Relaxed structures: VCu2

Films of VCu2 were cut with (001), (100), (110) or (101) faces. Each has the bulk's composition, and bare surfaces. Indices refer to the conventional cell of the ordered crystal (I4/mmm). On the cubic axes of the simpler crystal in which V and Cu aren't told apart, (001) is of the type {100}, (100) is of the type {110}, (110) is of the type {100} and (101) is of the type {331}. The in-plane lattice was held at the bulk's, and all atoms relaxed.

VCu2 (I4/mmm), relaxed in PBEsol:
{"group": "I4/mmm", "cell": {"a": 2.503, "c": 11.329}, "sites": [["Cu", "4e", 0, 0, 0.33], ["V", "2a", 0, 0, 0]]}

VCu2 (I4/mmm), relaxed in r2SCAN+D3(BJ)-ATM:
{"group": "I4/mmm", "cell": {"a": 2.507, "c": 11.337}, "sites": [["Cu", "4e", 0, 0, 0.3296], ["V", "2a", 0, 0, 0]]}

The (001) surface of VCu2 (I4/mmm), 11.3 Å film, relaxed in r2SCAN:
6
Lattice="2.5178 0 0 0 2.5178 0 0 0 22.5181" pbc="T T F"
Cu 0 0 6.544
V 1.259 1.259 8.417
Cu 0 0 10.356
Cu 1.259 1.259 12.162
V 0 0 14.101
Cu 1.259 1.259 15.974

The (001) surface of VCu2 (I4/mmm), 11.3 Å film, relaxed in PBEsol:
6
Lattice="2.5036 0 0 0 2.5036 0 0 0 22.5181" pbc="T T F"
Cu 0 0 6.565
V 1.252 1.252 8.428
Cu 0 0 10.354
Cu 1.252 1.252 12.164
V 0 0 14.09
Cu 1.252 1.252 15.953

The (001) surface of VCu2 (I4/mmm), 11.3 Å film, relaxed in r2SCAN+D3(BJ)-ATM:
6
Lattice="2.5078 0 0 0 2.5078 0 0 0 22.5181" pbc="T T F"
Cu 0 0 6.554
V 1.254 1.254 8.428
Cu 0 0 10.361
Cu 1.254 1.254 12.158
V 0 0 14.09
Cu 1.254 1.254 15.964

The (100) surface of VCu2 (I4/mmm), 8.8 Å film, spin-polarized, relaxed in r2SCAN:
21
Lattice="11.3729 0 0 0 2.5178 0 0 0 20.5094" pbc="T T F"
Cu 1.861 1.259 6.515
V 5.686 1.259 6.545
Cu 9.512 1.259 6.515
Cu 3.7 0 7.688
Cu 7.673 0 7.688
V 0 0 7.806
Cu 1.947 1.259 9.01
V 5.686 1.259 8.982
Cu 9.426 1.259 9.01
V 0 0 10.255
Cu 3.759 0 10.255
Cu 7.614 0 10.255
Cu 1.947 1.259 11.499
V 5.686 1.259 11.527
Cu 9.426 1.259 11.499
V 0 0 12.704
Cu 3.7 0 12.821
Cu 7.673 0 12.821
Cu 1.861 1.259 13.994
V 5.686 1.259 13.965
Cu 9.512 1.259 13.994

The (100) surface of VCu2 (I4/mmm), 8.8 Å film, spin-polarized, relaxed in PBEsol:
21
Lattice="11.328 0 0 0 2.5036 0 0 0 20.5094" pbc="T T F"
Cu 1.852 1.252 6.531
Cu 9.476 1.252 6.531
V 5.664 1.252 6.695
Cu 3.681 0 7.686
Cu 7.647 0 7.686
V 0 0 7.812
Cu 1.931 1.252 9.015
V 5.664 1.252 9.001
Cu 9.397 1.252 9.015
V 0 0 10.255
Cu 3.734 0 10.255
Cu 7.594 0 10.255
Cu 1.931 1.252 11.494
V 5.664 1.252 11.508
Cu 9.397 1.252 11.494
V 0 0 12.698
Cu 3.681 0 12.823
Cu 7.647 0 12.823
V 5.664 1.252 13.814
Cu 1.852 1.252 13.978
Cu 9.476 1.252 13.978

The (100) surface of VCu2 (I4/mmm), 8.8 Å film, spin-polarized, relaxed in r2SCAN+D3(BJ)-ATM:
21
Lattice="11.3325 0 0 0 2.5078 0 0 0 20.5094" pbc="T T F"
Cu 1.858 1.254 6.523
Cu 9.475 1.254 6.523
V 5.666 1.254 6.554
Cu 3.688 0 7.699
Cu 7.645 0 7.699
V 0 0 7.811
Cu 1.94 1.254 9.015
V 5.666 1.254 8.988
Cu 9.392 1.254 9.015
V 0 0 10.255
Cu 3.744 0 10.255
Cu 7.588 0 10.255
Cu 1.94 1.254 11.495
V 5.666 1.254 11.521
Cu 9.392 1.254 11.495
V 0 0 12.699
Cu 3.688 0 12.81
Cu 7.645 0 12.81
Cu 1.858 1.254 13.987
V 5.666 1.254 13.955
Cu 9.475 1.254 13.987

The (110) surface of VCu2 (I4/mmm), 8.8 Å film, relaxed in r2SCAN:
15
Lattice="3.5607 0 0 -1.7804 5.6864 0 0 0 20.08" pbc="T T F"
Cu 0 1.956 6.52
Cu 1.78 3.73 6.52
V 1.78 0 6.614
V 0 0 8.222
Cu 1.78 1.943 8.272
Cu 0 3.743 8.272
V 1.78 0 10.04
Cu 0 1.935 10.04
Cu 1.78 3.752 10.04
Cu 1.78 1.943 11.808
Cu 0 3.743 11.808
V 0 0 11.858
V 1.78 0 13.466
Cu 0 1.956 13.56
Cu 1.78 3.73 13.56

The (110) surface of VCu2 (I4/mmm), 8.8 Å film, relaxed in PBEsol:
15
Lattice="3.5406 0 0 -1.7703 5.664 0 0 0 20.08" pbc="T T F"
Cu 0 1.948 6.532
Cu 1.77 3.716 6.532
V 1.77 0 6.638
V 0 0 8.231
Cu 1.77 1.932 8.282
Cu 0 3.732 8.282
V 1.77 0 10.04
Cu 0 1.922 10.04
Cu 1.77 3.742 10.04
V 0 0 11.849
Cu 1.77 1.932 11.798
Cu 0 3.732 11.798
V 1.77 0 13.442
Cu 0 1.948 13.548
Cu 1.77 3.716 13.548

The (110) surface of VCu2 (I4/mmm), 8.8 Å film, relaxed in r2SCAN+D3(BJ)-ATM:
15
Lattice="3.5466 0 0 -1.7733 5.6662 0 0 0 20.08" pbc="T T F"
Cu 0 1.95 6.526
Cu 1.773 3.717 6.526
V 1.773 0 6.619
V 0 0 8.228
Cu 1.773 1.937 8.279
Cu 0 3.729 8.279
V 1.773 0 10.04
Cu 0 1.928 10.04
Cu 1.773 3.738 10.04
Cu 1.773 1.937 11.801
Cu 0 3.729 11.801
V 0 0 11.852
V 1.773 0 13.461
Cu 0 1.95 13.554
Cu 1.773 3.717 13.554

The (101) surface of VCu2 (I4/mmm), 9.8 Å film, relaxed in r2SCAN:
12
Lattice="2.5178 0 0 -1.2589 5.8241 0 0 0 21.9461" pbc="T T F"
Cu 1.259 1.571 6.532
V 1.259 5.281 7.411
Cu 0 3.115 8.013
Cu 1.259 1.098 8.975
V 1.259 4.754 9.727
Cu 0 2.587 10.526
Cu 1.259 0.528 11.42
V 1.259 4.185 12.22
Cu 0 2.017 12.971
Cu 1.259 0 13.933
V 1.259 3.657 14.535
Cu 0 1.544 15.414

The (101) surface of VCu2 (I4/mmm), 9.8 Å film, relaxed in PBEsol:
12
Lattice="2.5036 0 0 -1.2518 5.8007 0 0 0 21.9461" pbc="T T F"
Cu 1.252 1.563 6.557
V 1.252 5.261 7.422
Cu 0 3.109 8.034
Cu 1.252 1.083 8.984
V 1.252 4.734 9.749
Cu 0 2.577 10.527
Cu 1.252 0.525 11.419
V 1.252 4.169 12.197
Cu 0 2.019 12.962
Cu 0 5.794 13.912
V 1.252 3.642 14.524
Cu 0 1.539 15.389

The (101) surface of VCu2 (I4/mmm), 9.8 Å film, relaxed in r2SCAN+D3(BJ)-ATM:
12
Lattice="2.5078 0 0 -1.2539 5.8033 0 0 0 21.9461" pbc="T T F"
Cu 1.254 1.57 6.542
V 1.254 5.262 7.416
Cu 0 3.103 8.027
Cu 1.254 1.092 8.982
V 1.254 4.735 9.735
Cu 0 2.576 10.528
Cu 1.254 0.528 11.418
V 1.254 4.171 12.211
Cu 0 2.011 12.964
Cu 1.254 0 13.919
V 1.254 3.645 14.53
Cu 0 1.533 15.404
